Relaxed structures: MnCoGa2

In MnCoGa2, every Co atom was replaced by Cr, Ni, Pd or Pt. Each began in the structure of MnCoGa2, and the atoms and the lattice relaxed within its symmetry.

MnCoGa2 (Fm-3m), spin-polarized, unstable to distortion according to a learned potential, relaxed in LDA (VASP):
{"group": "Fm-3m", "cell": {"a": 5.684}, "sites": [["Co", "4a", 0, 0, 0], ["Ga", "8c", 0.25, 0.25, 0.25], ["Mn", "4b", 0, 0, 0.5]]}

MnNiGa2 (Fm-3m), relaxed in LDA (VASP):
{"group": "Fm-3m", "cell": {"a": 5.693}, "sites": [["Ga", "8c", 0.25, 0.25, 0.25], ["Mn", "4b", 0, 0, 0.5], ["Ni", "4a", 0, 0, 0]]}

MnPtGa2 (Fm-3m), held on the lattice of MnCoGa2, spin-polarized, relaxed in LDA (VASP):
{"group": "Fm-3m", "cell": {"a": 5.684}, "sites": [["Ga", "8c", 0.25, 0.25, 0.25], ["Mn", "4b", 0, 0, 0.5], ["Pt", "4a", 0, 0, 0]]}
